Relaxed structures: In3GaAlSb5

In In3GaAlSb5, one In atom in 12 (site 2 of 3) was replaced by Hf or Pb. All runs used one cell of 40 atoms, in which the atoms and the lattice relaxed.

Hf substituting for In (site 2 of 3) in In3GaAlSb5 (R3m), 1 in 12, spin-polarized, relaxed in r2SCAN:
{"group": "R3m", "cell": {"a": 9.053, "c": 55.512}, "sites": [["Al", "3a", 0, 0, 0.2979], ["Al", "9b", 0.0003, 0.5001, 0.298], ["Ga", "3a", 0, 0, 0.9023], ["Ga", "9b", 0.1667, 0.3333, 0.2355], ["Hf", "3a", 0, 0, 0.0991], ["In", "3a", 0, 0, 0.5025], ["In", "3a", 0, 0, 0.6971], ["In", "9b", 0.0001, 0.5, 0.5031], ["In", "9b", 0.1669, 0.3338, 0.4333], ["In", "9b", 0.1678, 0.3357, 0.0303], ["Sb", "3a", 0, 0, 0.0485], ["Sb", "3a", 0, 0, 0.2496], ["Sb", "3a", 0, 0, 0.4515], ["Sb", "3a", 0, 0, 0.646], ["Sb", "3a", 0, 0, 0.8543], ["Sb", "9b", 0.0001, 0.5001, 0.2497], ["Sb", "9b", 0.1668, 0.3335, 0.9792], ["Sb", "9b", 0.167, 0.3339, 0.3822], ["Sb", "9b", 0.1671, 0.3342, 0.1875], ["Sb", "9b", 0.1697, 0.3394, 0.7851]]}

Hf substituting for In (site 2 of 3) in In3GaAlSb5 (R3m), 1 in 12, spin-polarized, relaxed in PBEsol:
{"group": "R3m", "cell": {"a": 9.012, "c": 55.19}, "sites": [["Al", "3a", 0, 0, 0.798], ["Al", "9b", 0.0002, 0.5001, 0.798], ["Ga", "3a", 0, 0, 0.4024], ["Ga", "9b", 0, 0.5, 0.4023], ["Hf", "3a", 0, 0, 0.5988], ["In", "3a", 0, 0, 0.0026], ["In", "3a", 0, 0, 0.197], ["In", "9b", 0.1667, 0.3335, 0.3365], ["In", "9b", 0.1668, 0.3337, 0.9333], ["In", "9b", 0.1682, 0.3363, 0.5302], ["Sb", "3a", 0, 0, 0.1459], ["Sb", "3a", 0, 0, 0.3542], ["Sb", "3a", 0, 0, 0.5483], ["Sb", "3a", 0, 0, 0.7496], ["Sb", "3a", 0, 0, 0.9516], ["Sb", "9b", 0.0001, 0.5, 0.7496], ["Sb", "9b", 0.1668, 0.3335, 0.4791], ["Sb", "9b", 0.1671, 0.3343, 0.8822], ["Sb", "9b", 0.1671, 0.3343, 0.6875], ["Sb", "9b", 0.1703, 0.3406, 0.2851]]}

Pb substituting for In (site 2 of 3) in In3GaAlSb5 (R3m), 1 in 12, relaxed in r2SCAN:
{"group": "R3m", "cell": {"a": 9.08, "c": 55.659}, "sites": [["Al", "3a", 0, 0, 0.7974], ["Al", "9b", 0.0006, 0.5003, 0.798], ["Ga", "3a", 0, 0, 0.4029], ["Ga", "9b", 0.1669, 0.3337, 0.7355], ["In", "3a", 0, 0, 0.0027], ["In", "3a", 0, 0, 0.1971], ["In", "9b", 0.0014, 0.5007, 0.0035], ["In", "9b", 0.0028, 0.5014, 0.5995], ["In", "9b", 0.1683, 0.3366, 0.5299], ["Pb", "3a", 0, 0, 0.6], ["Sb", "3a", 0, 0, 0.1461], ["Sb", "3a", 0, 0, 0.3551], ["Sb", "3a", 0, 0, 0.5466], ["Sb", "3a", 0, 0, 0.7493], ["Sb", "3a", 0, 0, 0.9517], ["Sb", "9b", 0.0007, 0.5004, 0.7498], ["Sb", "9b", 0.0129, 0.5064, 0.9525], ["Sb", "9b", 0.1668, 0.3336, 0.882], ["Sb", "9b", 0.1671, 0.3342, 0.6875], ["Sb", "9b", 0.1672, 0.3344, 0.4788]]}

Pb substituting for In (site 2 of 3) in In3GaAlSb5 (R3m), 1 in 12, relaxed in PBEsol:
{"group": "R3m", "cell": {"a": 9.042, "c": 55.309}, "sites": [["Al", "3a", 0, 0, 0.7024], ["Al", "9b", 0.167, 0.3339, 0.0353], ["Ga", "3a", 0, 0, 0.0971], ["Ga", "9b", 0.0002, 0.5001, 0.0977], ["In", "3a", 0, 0, 0.303], ["In", "3a", 0, 0, 0.4971], ["In", "9b", 0.0026, 0.5013, 0.3034], ["In", "9b", 0.1672, 0.3344, 0.8299], ["In", "9b", 0.1687, 0.3374, 0.2341], ["Pb", "3a", 0, 0, 0.8996], ["Sb", "3a", 0, 0, 0.1451], ["Sb", "3a", 0, 0, 0.354], ["Sb", "3a", 0, 0, 0.5481], ["Sb", "3a", 0, 0, 0.7506], ["Sb", "3a", 0, 0, 0.9528], ["Sb", "9b", 0.0003, 0.5001, 0.9515], ["Sb", "9b", 0.0005, 0.5002, 0.3545], ["Sb", "9b", 0.0006, 0.5003, 0.1458], ["Sb", "9b", 0.167, 0.334, 0.0837], ["Sb", "9b", 0.1737, 0.3475, 0.8809]]}
